Mo4S2Se3Te3 (P3m1)

The starting structure is that of MoSe2 (P6_3/mmc), with 1/4 of the Se replaced by S and 3/8 of the Se replaced by Te in one ordered arrangement.

Method
We optimised the atoms and lattice with plane-wave PBE+D3(BJ) in our DFT code, keeping the symmetry.

Computing times, on virtual CPUs of a shared Intel Xeon (Granite Rapids) server
Method | k-points | One run
PBE+D3(BJ) (our DFT code) | 10×10×1 | 2.6 min on 1 CPU
r2SCAN+rVV10 (VASP) | 10×10×1 | not given
One run is the wall time to compute the 12-atom cell from scratch, at fixed geometry with those k-points, plus any analysis of its bands, orbitals and charges, which differs between methods.

The formation energy's elemental references include the S8 molecule.

Structure
The crystal is trigonal (P3m1). Its primitive cell in POSCAR format:
Mo4S2Se3Te3
1.0
3.324 0 0
-1.662 2.8786 0
0 0 25.8667
S Se Mo Te
2 3 4 3
Direct
0.3333 0.6667 0.4439
0.3333 0.6667 0.8109
0.6667 0.3333 0.0496
0.3333 0.6667 0.9332
0.6667 0.3333 0.6981
0.6667 0.3333 0.3868
0.3333 0.6667 0.1131
0.6667 0.3333 0.8687
0.3333 0.6667 0.6348
0.6667 0.3333 0.1866
0.3333 0.6667 0.3129
0.6667 0.3333 0.5612

Stability
At 0 K, PBE+D3(BJ) finds no imaginary vibration at the zone centre.

Properties
Property | PBE+D3(BJ)
Formation energy (eV/atom) | −0.566
Volume per atom (Å³) | 20.63
Bulk modulus (GPa) | 54
Shear modulus (GPa) | 41
Highest TO phonon at Γ (cm⁻¹) | 416

It has no band gap in PBE+D3(BJ).